LiHfPtAl (F-43m)

The starting structure is a calculated one from the Open Quantum Materials Database.

r2SCAN: meta-GGA DFT (VASP), gave the structure
HSE06: hybrid DFT (VASP), relaxed for itself

Computing times, on virtual CPUs of a shared Intel Xeon server
Method | k-points | One run
r2SCAN (VASP) | 8×8×8 | not given
TASK (GPAW) | 8×8×8 | 38 s on 2 CPUs
r2SCAN+rVV10 (VASP) | 8×8×8 | not given
DD-RSH-CAM (VASP) | 5×5×5 | not given
HSE06 (VASP) | 4×4×4 | not given
RPA@r2SCAN (VASP) | n/a | not given
One run is the wall time to compute the 4-atom cell from scratch, at fixed geometry with those k-points, plus any analysis of its bands, orbitals and charges, which differs between methods. One run of DD-RSH-CAM (VASP) leaves out the run for its permittivity. Semilocal runs correct the energies, forces and stresses of HSE06 (VASP) for a coarse k-mesh, and a single run's time leaves them out. The RPA's time for a cell covers about twenty starts of its program, on the primitive cell and several k-meshes, which count as one run.

Spin-orbit coupling is left out of the gap, though the crystal holds Pt. A mobility here is the drift mobility that phonons alone allow, with no impurities, defects or alloy disorder; a Hall mobility can be 0.6 to 2 times that. It is from the Boltzmann equation at the r2SCAN geometry, with bands fitted to a separate HSE06 run and spin–orbit coupling added. The phonons and couplings are PBEsol's, as the program for them takes no meta-GGA. The phonons are adjusted to match the speeds of sound and zone-centre vibrations of r2SCAN (VASP), and PBEsol's permittivity is lowered by a rule tuned to measured ones. In tests with r2SCAN the mobility was 0.7 to 1.2 times the highest measured one for the purest crystals (Si, Ge, GaAs and InP). Across 33 crystals this ratio was typically 1.3, as it was with PBEsol, and between 0.8 and 5 in four cases out of five. A change of under about 10% can be numerical. For holes, two kinds of valley lie so close in energy that HSE06's usual error could change the mobility greatly. The HSE06 k-mesh is coarse, which can put its gap about 0.05 eV off.

The crystal is cubic (F-43m). Its primitive cell in extended XYZ format, in Å:
4
Lattice="0 3.1397 3.1397 3.1397 0 3.1397 3.1397 3.1397 0" pbc="T T T"
Li 0 0 0
Al 1.57 1.57 1.57
Hf 4.709 4.709 4.709
Pt 3.14 3.14 3.14

Property | Method and value
Band gap (eV) | r2SCAN gives 1.59, HSE06 gives 1.85
Formation energy (eV/atom) | r2SCAN gives −0.973, HSE06 gives −1.023
Volume per atom (Å³) | r2SCAN gives 15.47, HSE06 gives 15.40
Electron mobility at 300 K (mean over directions), in cm²/(V s) | r2SCAN gives 23.1

In r2SCAN the gap is indirect; the valence edge is mainly Hf d and Pt p; the conduction edge is mainly Pt d and Hf d.

At 0 K, r2SCAN finds no imaginary vibration at the zone centre. The RPA's numerical error is about 5 meV per atom in a crystal with a clear gap and 15 in one without, or at times three times that, so it doesn't resolve smaller differences. In RPA@r2SCAN (VASP), at the r2SCAN geometry, this crystal's formation energy from the elements is −0.896 eV/atom.